Trigonal Li3MnZn2Ge2 from first principles

The starting structure is that of Li2ZnSi (P-3m1), with the Li on one of its sites replaced by Mn, and Si replaced by Ge.

VASP relaxed the atoms and the lattice in PBE, with PBE PAW potentials (Li_sv, Mn_pv, Zn, Ge_d), a 520 eV cutoff, Gaussian smearing of 0.1 eV and 7×7×2 k-points along the computed cell's own vectors. The spins are collinear and spin–orbit coupling is left out, so no moment has an orbital part. An atom's moment is the part within a sphere round it, so the atoms' moments needn't add up to the cell's. In a test, such moments on V to Ni lay typically 0.2 to 0.4 μB from measured ordered moments. In a test, a search of spin orders like the one below ended with antiparallel spins for three in four known antiferromagnets, and with parallel ones for seven in eight ferromagnets.

Computing times, on virtual CPUs of a shared server
Method | k-points | Work | Runs | Total CPU time
PBE (VASP) | 7×7×2 | 1 cell of 16 atoms, relaxed | 6 | 69 min
A total includes any relaxation, mostly from another method's geometry, and further runs for band edges, spin states, other properties or references, whose cells and meshes can differ.

The PBE formation energy is against the pure elements, each relaxed by the same method, and has no fitted corrections. In a test on known compounds, such values lay typically 0.05 eV per atom from measured enthalpies, and over 0.18 in one case of ten. It doesn't show whether the crystal is stable against other compounds.

The crystal is trigonal (P-3m1). Its 16-atom cell in JSON:
{"lattice_angstrom": [[4.2966, 0.0, 0.0], [-2.1483, 3.7209, 0.0], [0.0, 0.0, 16.1323]], "species": ["Li", "Li", "Li", "Li", "Li", "Li", "Mn", "Mn", "Zn", "Zn", "Zn", "Zn", "Ge", "Ge", "Ge", "Ge"], "fractional": [[0.6667, 0.3333, 0.7881], [0.3333, 0.6667, 0.2119], [0.6667, 0.3333, 0.4525], [0.3333, 0.6667, 0.0458], [0.6667, 0.3333, 0.9542], [0.3333, 0.6667, 0.5475], [0.6667, 0.3333, 0.281], [0.3333, 0.6667, 0.719], [0.0, 0.0, 0.8407], [0.0, 0.0, 0.3322], [0.0, 0.0, 0.6678], [0.0, 0.0, 0.1593], [0.3333, 0.6667, 0.8783], [0.6667, 0.3333, 0.6217], [0.3333, 0.6667, 0.3783], [0.6667, 0.3333, 0.1217]]}

Spin moments in μB, in the same order of atoms:
PBE: 0.00 0.00 0.00 0.00 0.00 0.00 3.60 −3.60 0.00 0.00 0.00 0.00 0.02 0.02 −0.02 −0.02

Property | Method and value
Net spin moment of the 16-atom cell | PBE gives 0.00 μB
Formation energy | PBE gives −0.192 eV/atom
Volume | PBE gives 16.12 Å³ per atom

In PBE the state given has antiparallel spins that cancel, and no gap or one of under 0.1 eV. Its spins started with sizes of 4 μB on Mn. The crystal was first relaxed from a start with parallel spins, and one other pattern of signs was then tried at that geometry. That lay 8 meV per atom of Mn below the first state, so it was relaxed in its turn and is the one given. The first had parallel spins, with a net moment of 7.63 μB for this cell. So small a difference leaves the true order open. The relaxation kept the symmetry of the atoms and their starting spins. Any distortions of under 0.02 Å were then averaged out.